Monoclinic NiAg2Cu3 from first principles

The starting structure is that of Cu (Fm-3m), with 1/3 of the Cu replaced by Ag and 1/6 of the Cu replaced by Ni in one ordered arrangement.

How was it computed?
Structure relaxed by PBEsol in the program GPAW. Relaxed separately: the machine-learned potential PET-OMat-S.

Computing times, on virtual CPUs of a shared AMD EPYC server
Method | k-points | One run
PBEsol (GPAW) | 14×14×6 | 5.5 min on 8 CPUs
r2SCAN (GPAW) | 14×14×6 | 20 min on 8 CPUs
PET-OMat-S | n/a | under 1 s on 1 CPU
One run is the wall time to compute the 6-atom cell from scratch, at fixed geometry with those k-points, plus any analysis of its bands, orbitals and charges, which differs between methods.

The properties listed below are for a state with no moment on Ni. The density of states is a broadened average over interpolated bands, and can be 20% or more from the value at the Fermi level itself.

What does the calculation predict?
Formation energy (eV/atom): PBEsol gives 0.138, PET-OMat-S gives 0.140
Volume per atom (Å³): PBEsol gives 13.05, PET-OMat-S gives 13.63
Bulk modulus (GPa): PET-OMat-S gives 128
Density of states at E_F (states/eV per atom): PBEsol gives 0.45

It has no band gap in PBEsol.

What is known of its stability?
At 0 K, PET-OMat-S finds no imaginary vibration in a supercell of 48 atoms. In PBEsol it is unstable against its elements.

Where are the atoms?
{"space_group": "C2/m (No. 12)", "abc_angstrom": [8.729, 2.697, 7.284], "angles": [90, 114.02, 90], "sites": [["Ni", "2a", 0, 0, 0], ["Cu", "4i", 0.3373, 0, 0.6591], ["Cu", "2c", 0, 0, 0.5], ["Ag", "4i", 0.3347, 0, 0.1761]]}